Relaxed structures: In3Al2Sb5

In In3Al2Sb5, every Sb atom was replaced by P or As. Each began in the structure of In3Al2Sb5, and the atoms and the lattice relaxed within its symmetry.

In3Al2Sb5 (R3m), relaxed in r2SCAN (VASP):
{"group": "R3m", "cell": {"a": 4.53, "c": 55.472}, "sites": [["Al", "3a", 0, 0, 0.3995], ["Al", "3a", 0, 0, 0.6007], ["In", "3a", 0, 0, 0.2011], ["In", "3a", 0, 0, 0.7987], ["In", "3a", 0, 0, 0.9998], ["Sb", "3a", 0, 0, 0.1501], ["Sb", "3a", 0, 0, 0.3514], ["Sb", "3a", 0, 0, 0.5526], ["Sb", "3a", 0, 0, 0.7474], ["Sb", "3a", 0, 0, 0.9487]]}

In3Al2Sb5 (R3m), relaxed in PBEsol (VASP):
{"group": "R3m", "cell": {"a": 4.512, "c": 55.172}, "sites": [["Al", "3a", 0, 0, 0.3996], ["Al", "3a", 0, 0, 0.6008], ["In", "3a", 0, 0, 0.201], ["In", "3a", 0, 0, 0.7987], ["In", "3a", 0, 0, 0.9998], ["Sb", "3a", 0, 0, 0.1501], ["Sb", "3a", 0, 0, 0.3513], ["Sb", "3a", 0, 0, 0.5525], ["Sb", "3a", 0, 0, 0.7475], ["Sb", "3a", 0, 0, 0.9487]]}

In3Al2P5 (R3m), relaxed in r2SCAN (VASP):
{"group": "R3m", "cell": {"a": 4.049, "c": 49.7}, "sites": [["Al", "3a", 0, 0, 0.3992], ["Al", "3a", 0, 0, 0.6008], ["In", "3a", 0, 0, 0.2014], ["In", "3a", 0, 0, 0.7983], ["In", "3a", 0, 0, 0.9998], ["P", "3a", 0, 0, 0.1503], ["P", "3a", 0, 0, 0.3518], ["P", "3a", 0, 0, 0.5534], ["P", "3a", 0, 0, 0.7467], ["P", "3a", 0, 0, 0.9483]]}

In3Al2P5 (R3m), relaxed in PBEsol (VASP):
{"group": "R3m", "cell": {"a": 4.038, "c": 49.497}, "sites": [["Al", "3a", 0, 0, 0.3993], ["Al", "3a", 0, 0, 0.6009], ["In", "3a", 0, 0, 0.2014], ["In", "3a", 0, 0, 0.7983], ["In", "3a", 0, 0, 0.9998], ["P", "3a", 0, 0, 0.1503], ["P", "3a", 0, 0, 0.3518], ["P", "3a", 0, 0, 0.5533], ["P", "3a", 0, 0, 0.7467], ["P", "3a", 0, 0, 0.9483]]}

In3Al2As5 (R3m), relaxed in r2SCAN (VASP):
{"group": "R3m", "cell": {"a": 4.194, "c": 51.464}, "sites": [["Al", "3a", 0, 0, 0.3993], ["Al", "3a", 0, 0, 0.6008], ["As", "3a", 0, 0, 0.1503], ["As", "3a", 0, 0, 0.3518], ["As", "3a", 0, 0, 0.5533], ["As", "3a", 0, 0, 0.7468], ["As", "3a", 0, 0, 0.9483], ["In", "3a", 0, 0, 0.2013], ["In", "3a", 0, 0, 0.7983], ["In", "3a", 0, 0, 0.9998]]}

In3Al2As5 (R3m), relaxed in PBEsol (VASP):
{"group": "R3m", "cell": {"a": 4.189, "c": 51.328}, "sites": [["Al", "3a", 0, 0, 0.3994], ["Al", "3a", 0, 0, 0.6009], ["As", "3a", 0, 0, 0.1502], ["As", "3a", 0, 0, 0.3517], ["As", "3a", 0, 0, 0.5531], ["As", "3a", 0, 0, 0.7469], ["As", "3a", 0, 0, 0.9483], ["In", "3a", 0, 0, 0.2013], ["In", "3a", 0, 0, 0.7983], ["In", "3a", 0, 0, 0.9998]]}

In3Al2As5 (R3m), held on the lattice of In3Al2Sb5, relaxed in r2SCAN (VASP):
{"group": "R3m", "cell": {"a": 4.53, "c": 55.474}, "sites": [["Al", "3a", 0, 0, 0.3986], ["Al", "3a", 0, 0, 0.6001], ["As", "3a", 0, 0, 0.1502], ["As", "3a", 0, 0, 0.3515], ["As", "3a", 0, 0, 0.553], ["As", "3a", 0, 0, 0.747], ["As", "3a", 0, 0, 0.9485], ["In", "3a", 0, 0, 0.0003], ["In", "3a", 0, 0, 0.2018], ["In", "3a", 0, 0, 0.7989]]}

In3Al2As5 (R3m), held on the lattice of In3Al2Sb5, relaxed in PBEsol (VASP):
{"group": "R3m", "cell": {"a": 4.512, "c": 55.172}, "sites": [["Al", "3a", 0, 0, 0.3988], ["Al", "3a", 0, 0, 0.6003], ["As", "3a", 0, 0, 0.1502], ["As", "3a", 0, 0, 0.3514], ["As", "3a", 0, 0, 0.5529], ["As", "3a", 0, 0, 0.7471], ["As", "3a", 0, 0, 0.9486], ["In", "3a", 0, 0, 0.0002], ["In", "3a", 0, 0, 0.2016], ["In", "3a", 0, 0, 0.7989]]}
